Computed properties of IrCoNi2Al4 (Cm)

IrCoNi2Al4 was derived from RuCoNi2Al4 (Pmm2; itself made from RuAl by substitution) by replacing Ru by Ir, then rearranging the Co and Ni atoms into a pattern of space group Cm.

Method
r2SCAN: meta-GGA DFT (VASP), gave the structure
PBEsol: plane-wave DFT (VASP), relaxed for itself
PET-OMat-S: machine-learned potential, relaxed for itself

Computing times, on virtual CPUs of a shared Intel Xeon server
Method | k-points | One run
r2SCAN (VASP) | 7×7×7 | not given
PBEsol (VASP) | 7×7×7 | not given
PET-OMat-S | n/a | under 1 s on 1 CPU
PBEsol+DMFT (w2dynamics) | 8×8×8 | 25 min on 16 CPUs
One run is the wall time to compute the 16-atom cell from scratch, at fixed geometry with those k-points, plus any analysis of its bands, orbitals and charges, which differs between methods. DMFT's k-points and times are for primitive cells, which can have fewer atoms, and one run covers its bands and all the iterations of its loop.

r2SCAN tends to overstate a metal's moments. The spins were started parallel, and another order may lie lower.

Structure
data_IrCoNi2Al4
_symmetry_space_group_name_H-M 'Cm'
_symmetry_Int_Tables_number 8
_cell_length_a 8.229
_cell_length_b 5.789
_cell_length_c 9.143
_cell_angle_alpha 90
_cell_angle_beta 115.98
_cell_angle_gamma 90
loop_
_atom_site_label
_atom_site_fract_x
_atom_site_fract_y
_atom_site_fract_z
Al1 0.2456 0.2505 0.9893
Al2 0.1246 0.2486 0.2502
Al3 0.0021 0.2513 0.5071
Al4 0.3748 0.2483 0.7478
Co1 0.2491 0 0.501
Ni1 0.7475 0 0.4998
Ni2 0.9971 0 0.9943
Ni3 0.5023 0 0.9995
Co2 0.6265 0 0.7499
Ni4 0.1255 0 0.7486
Ir1 0.3722 0 0.245
Ir2 0.8738 0 0.2492

Properties
Property | Method and value
Formation energy (eV/atom) | r2SCAN gives −0.749, PBEsol gives −0.710, PET-OMat-S gives −0.693
Spin moment per atom (μB) | r2SCAN gives 0.17, PBEsol gives 0.03
Volume per atom (Å³) | r2SCAN gives 12.24, PBEsol gives 12.14, PET-OMat-S gives 12.47
Bulk modulus (GPa) | PET-OMat-S gives 174

It has no band gap in r2SCAN. Dynamical mean-field theory (PBEsol+DMFT in w2dynamics; U = 7.3 eV and J = 0.88 eV on Co d; U = 8.5 eV and J = 0.93 eV on Ni d) describes the paramagnet at 600 K. Such results depend on U and J. The paramagnet is a Fermi liquid. It has a mass enhancement of 1.4 and no large unscreened d moment.

Stability
At 0 K, PET-OMat-S finds no imaginary vibration in a supercell of 64 atoms.